Relaxed structures: LaZnSn

In LaZnSn, every La atom was replaced by Y, Gd or Lu. Each began in the structure of LaZnSn, and the atoms and the lattice relaxed within its symmetry.

YZnSn (Ima2), held on the lattice of LaZnSn, relaxed in PBEsol (VASP):
{"group": "Ima2", "cell": {"a": 4.694, "b": 8.024, "c": 7.985}, "sites": [["Sn", "4b", 0.25, 0.6087, 0.7507], ["Y", "4b", 0.25, 0.2496, 0.0003], ["Zn", "4b", 0.25, 0.5549, 0.249]]}
